Relaxed structures: Ca3BiTaO7

Hydrostatic pressure was applied to Ca3BiTaO7. The atoms and the lattice relaxed at each pressure.

Ca3BiTaO7 (I4mm), unstable to distortion according to a learned potential, relaxed in PBE+D3(BJ) (VASP):
{"group": "I4mm", "cell": {"a": 3.861, "c": 26.015}, "sites": [["Bi", "2a", 0, 0, 0.9026], ["Ca", "2a", 0, 0, 0.3105], ["Ca", "2a", 0, 0, 0.5379], ["Ca", "2a", 0, 0, 0.7017], ["O", "2a", 0, 0, 0.0319], ["O", "2a", 0, 0, 0.1858], ["O", "2a", 0, 0, 0.7775], ["O", "4b", 0, 0.5, 0.1047], ["O", "4b", 0, 0.5, 0.3654], ["Ta", "2a", 0, 0, 0.1118]]}

Ca3BiTaO7 (I4mm), at 0.5 GPa, relaxed in PBE+D3(BJ) (VASP):
{"group": "I4mm", "cell": {"a": 3.858, "c": 25.743}, "sites": [["Bi", "2a", 0, 0, 0.9034], ["Ca", "2a", 0, 0, 0.3104], ["Ca", "2a", 0, 0, 0.5367], ["Ca", "2a", 0, 0, 0.7015], ["O", "2a", 0, 0, 0.031], ["O", "2a", 0, 0, 0.1864], ["O", "2a", 0, 0, 0.7779], ["O", "4b", 0, 0.5, 0.1045], ["O", "4b", 0, 0.5, 0.3659], ["Ta", "2a", 0, 0, 0.1117]]}

Ca3BiTaO7 (I4mm), at 1 GPa, relaxed in PBE+D3(BJ) (VASP):
{"group": "I4mm", "cell": {"a": 3.854, "c": 25.505}, "sites": [["Bi", "2a", 0, 0, 0.904], ["Ca", "2a", 0, 0, 0.3103], ["Ca", "2a", 0, 0, 0.5358], ["Ca", "2a", 0, 0, 0.7013], ["O", "2a", 0, 0, 0.0303], ["O", "2a", 0, 0, 0.1871], ["O", "2a", 0, 0, 0.7783], ["O", "4b", 0, 0.5, 0.1045], ["O", "4b", 0, 0.5, 0.3662], ["Ta", "2a", 0, 0, 0.1117]]}

Ca3BiTaO7 (I4mm), at 2 GPa, relaxed in PBE+D3(BJ) (VASP):
{"group": "I4mm", "cell": {"a": 3.848, "c": 25.083}, "sites": [["Bi", "2a", 0, 0, 0.9047], ["Ca", "2a", 0, 0, 0.3097], ["Ca", "2a", 0, 0, 0.5341], ["Ca", "2a", 0, 0, 0.7008], ["O", "2a", 0, 0, 0.0293], ["O", "2a", 0, 0, 0.1885], ["O", "2a", 0, 0, 0.7789], ["O", "4b", 0, 0.5, 0.1045], ["O", "4b", 0, 0.5, 0.3665], ["Ta", "2a", 0, 0, 0.1118]]}
